Relaxed structures: La2TeH4

One point defect at a time was put into La2TeH4: Te vacancy; La vacancy. The perfect cell has 49 atoms. Its lattice was held, and the atoms relaxed.

A neutral Te vacancy in La2TeH4 (R-3m), 49-atom cell, relaxed in r2SCAN:
{"group": "R-3", "cell": {"a": 10.91, "c": 23.909}, "sites": [["H", "6c", 0, 0, 0.1327], ["H", "6c", 0, 0, 0.4348], ["H", "18f", 0.0468, 0.8092, 0.2321], ["H", "18f", 0.0473, 0.8094, 0.8033], ["H", "18f", 0.0474, 0.8097, 0.1004], ["H", "18f", 0.0484, 0.8098, 0.5299], ["La", "6c", 0, 0, 0.239], ["La", "18f", 0.0473, 0.8103, 0.9049], ["La", "18f", 0.048, 0.8095, 0.4278], ["Te", "18f", 0.0503, 0.8087, 0.6667]]}

A neutral Te vacancy in La2TeH4 (R-3m), 49-atom cell, relaxed in PBEsol:
{"group": "R-3", "cell": {"a": 10.762, "c": 23.447}, "sites": [["H", "6c", 0, 0, 0.1319], ["H", "6c", 0, 0, 0.435], ["H", "18f", 0.0464, 0.8087, 0.2323], ["H", "18f", 0.0476, 0.8093, 0.8022], ["H", "18f", 0.0476, 0.8096, 0.1005], ["H", "18f", 0.0483, 0.8096, 0.5311], ["La", "6c", 0, 0, 0.2393], ["La", "18f", 0.0474, 0.8102, 0.9051], ["La", "18f", 0.0481, 0.8097, 0.4276], ["Te", "18f", 0.05, 0.8087, 0.6667]]}

A neutral La vacancy in La2TeH4 (R-3m), 49-atom cell, relaxed in r2SCAN:
{"group": "R3", "cell": {"a": 10.91, "c": 23.909}, "sites": [["H", "3a", 0, 0, 0.1362], ["H", "3a", 0, 0, 0.4334], ["H", "3a", 0, 0, 0.5576], ["H", "3a", 0, 0, 0.8698], ["H", "9b", 0.0471, 0.8085, 0.2289], ["H", "9b", 0.0483, 0.8116, 0.0942], ["H", "9b", 0.0503, 0.8121, 0.5283], ["H", "9b", 0.0529, 0.6099, 0.4713], ["H", "9b", 0.1159, 0.3971, 0.4608], ["H", "9b", 0.143, 0.4328, 0.862], ["H", "9b", 0.1433, 0.4277, 0.5707], ["H", "9b", 0.1616, 0.4276, 0.1332], ["La", "3a", 0, 0, 0.2377], ["La", "9b", 0.047, 0.8148, 0.8992], ["La", "9b", 0.0507, 0.8091, 0.4279], ["La", "9b", 0.1394, 0.4272, 0.2317], ["La", "9b", 0.1439, 0.4275, 0.7615], ["Te", "3a", 0, 0, 0.9989], ["Te", "9b", 0.0393, 0.8346, 0.6678], ["Te", "9b", 0.1403, 0.4243, 0.9977]]}

A neutral La vacancy in La2TeH4 (R-3m), 49-atom cell, relaxed in PBEsol:
{"group": "R3", "cell": {"a": 10.762, "c": 23.447}, "sites": [["H", "3a", 0, 0, 0.1329], ["H", "3a", 0, 0, 0.4353], ["H", "3a", 0, 0, 0.5572], ["H", "3a", 0, 0, 0.8702], ["H", "9b", 0.043, 0.808, 0.5267], ["H", "9b", 0.0493, 0.8107, 0.2285], ["H", "9b", 0.05, 0.8116, 0.0967], ["H", "9b", 0.0547, 0.7773, 0.802], ["H", "9b", 0.1054, 0.3838, 0.4763], ["H", "9b", 0.1441, 0.4311, 0.5744], ["H", "9b", 0.1484, 0.435, 0.8614], ["H", "9b", 0.1618, 0.4303, 0.1277], ["La", "3a", 0, 0, 0.2371], ["La", "9b", 0.045, 0.812, 0.8992], ["La", "9b", 0.0529, 0.8103, 0.4258], ["La", "9b", 0.1354, 0.427, 0.2288], ["La", "9b", 0.1445, 0.4269, 0.7603], ["Te", "3a", 0, 0, 0.9986], ["Te", "9b", 0.0412, 0.8273, 0.6649], ["Te", "9b", 0.1396, 0.4228, 0.9965]]}
